Orthorhombic Ti2Zr3N5 from first principles

This crystal was derived from Hf2Zr3N5 (Immm; itself made from ZrN by substitution) by replacing Hf by Ti.

How was it computed?
VASP relaxed the cell in PBEsol, with PBE PAW potentials (N, Ti_sv, Zr_sv), a 520 eV cutoff, Gaussian smearing of 0.1 eV. A copy was also relaxed with the machine-learned potential PET-OMat-S.

Computing times, on virtual CPUs of a shared server
Method | k-points | One run
PBEsol (VASP) | 9×9×9 | 2.5 min on 4 CPUs
r2SCAN (VASP) | 9×9×9 | 4.3 min on 6 CPUs
PET-OMat-S | n/a | under 1 s on 1 CPU
One run is the wall time to compute the 10-atom cell from scratch, at fixed geometry with those k-points, plus any analysis of its bands, orbitals and charges, which differs between methods.

The density of states is a broadened average over interpolated bands, and can be 20% or more from the value at the Fermi level itself.

Where are the atoms?
The crystal is orthorhombic (Immm). Its primitive cell in POSCAR format:
Ti2Zr3N5
1.0
-3.1228 0 0
0 4.4505 0
1.5614 -2.2253 -7.8174
N Zr Ti
5 3 2
Direct
0.7936 0.7936 0.5872
0.2064 0.2064 0.4128
0.6057 0.6057 0.2114
0 0 0
0.3943 0.3943 0.7886
0.6051 0.1051 0.2101
0 0.5 0
0.3949 0.8949 0.7899
0.7977 0.2977 0.5954
0.2023 0.7023 0.4046

What is known of its stability?
At 0 K, PET-OMat-S finds no imaginary vibration in a supercell of 80 atoms.

What does the calculation predict?
Formation energy (eV/atom): PBEsol gives −1.913, PET-OMat-S gives −1.757
Volume per atom (Å³): PBEsol gives 10.86, PET-OMat-S gives 11.18
Bulk modulus (GPa): PET-OMat-S gives 245
Density of states within 0.4 eV of E_F (states/eV per atom): PBEsol gives 0.37

It has no band gap in PBEsol, and the states at the Fermi level are mainly Ti d and Zr d.